Relaxed structures: GeBiTe2

The Ge and Bi atoms of GeBiTe2 were arranged in different patterns on the sites that they share. All patterns used one cell of 16 atoms with 8 of these sites, and the atoms and the lattice relaxed.

GeBiTe2 (R-3m), relaxed in PBEsol (GPAW):
{"group": "R-3m", "cell": {"a": 4.115, "c": 23.239}, "sites": [["Bi", "3b", 0, 0, 0.5], ["Ge", "3a", 0, 0, 0], ["Te", "6c", 0, 0, 0.2587]]}

GeBiTe2 (R-3m), relaxed in PBE (CP2K):
{"group": "R-3m", "cell": {"a": 4.247, "c": 23.466}, "sites": [["Bi", "3b", 0, 0, 0.5], ["Ge", "3a", 0, 0, 0], ["Te", "6c", 0, 0, 0.2578]]}

GeBiTe2 (P2/m), P2/m order with 67% unlike pairs, relaxed in PBEsol (GPAW):
{"group": "P2/m", "cell": {"a": 4.535, "b": 4.215, "c": 6.18, "beta": 97.52}, "sites": [["Bi", "1h", 0.5, 0.5, 0.5], ["Ge", "1a", 0, 0, 0], ["Te", "1c", 0, 0, 0.5], ["Te", "1e", 0.5, 0.5, 0]]}

GeBiTe2 (P2/m), P2/m order with 67% unlike pairs, relaxed in PBE (CP2K):
{"group": "P2/m", "cell": {"a": 4.46, "b": 4.497, "c": 6.311, "beta": 94.82}, "sites": [["Bi", "1h", 0.5, 0.5, 0.5], ["Ge", "1a", 0, 0, 0], ["Te", "1c", 0, 0, 0.5], ["Te", "1e", 0.5, 0.5, 0]]}

GeBiTe2 (R-3m), P2/m order with 50% unlike pairs, relaxed in PBEsol (GPAW):
{"group": "R-3m", "cell": {"a": 4.115, "c": 23.24}, "sites": [["Bi", "3b", 0, 0, 0.5], ["Ge", "3a", 0, 0, 0], ["Te", "6c", 0, 0, 0.2587]]}

GeBiTe2 (R-3m), P2/m order with 50% unlike pairs, relaxed in PBE (CP2K):
{"group": "R-3m", "cell": {"a": 4.247, "c": 23.46}, "sites": [["Bi", "3b", 0, 0, 0.5], ["Ge", "3a", 0, 0, 0], ["Te", "6c", 0, 0, 0.2578]]}
